Ni2CuIn2 (P3m1)

This crystal was derived from Ni2AgIn2 (P3m1; itself made from Ni2In3 by substitution) by replacing Ag by Cu.

We optimised the atoms and lattice with plane-wave PBEsol in VASP, keeping the symmetry. For comparison we relaxed it with the machine-learned potential PET-OMat-S.

Computing times, on virtual CPUs of a shared Intel Xeon server
Method | k-points | One run
PBEsol (VASP) | 11×11×8 | 2.3 min on 1 CPU
r2SCAN (VASP) | 11×11×8 | 9 min on 2 CPUs
PET-OMat-S | n/a | under 1 s on 1 CPU
One run is the wall time to compute the 5-atom cell from scratch, at fixed geometry with those k-points, plus any analysis of its bands, orbitals and charges, which differs between methods.

The properties listed below are for a state with no moment on Ni. The density of states is a broadened average over interpolated bands, and can be 20% or more from the value at the Fermi level itself.

Trigonal, P3m1 (No. 156), with a = 4.226 Å, c = 5.048 Å
Ni 1c (2/3, 1/3, 0.142), 1b (1/3, 2/3, 0.879)
Cu 1c (2/3, 1/3, 0.651)
In 1b (1/3, 2/3, 0.385), 1a (0, 0, 0.943)

At 0 K, PET-OMat-S finds no imaginary vibration in a supercell of 40 atoms.

Property | Method and value
Formation energy (eV/atom) | PBEsol gives −0.072, PET-OMat-S gives −0.050
Volume per atom (Å³) | PBEsol gives 15.62, PET-OMat-S gives 16.36
Bulk modulus (GPa) | PET-OMat-S gives 103
Density of states at E_F (states/eV per atom) | PBEsol gives 0.57

It has no band gap in PBEsol.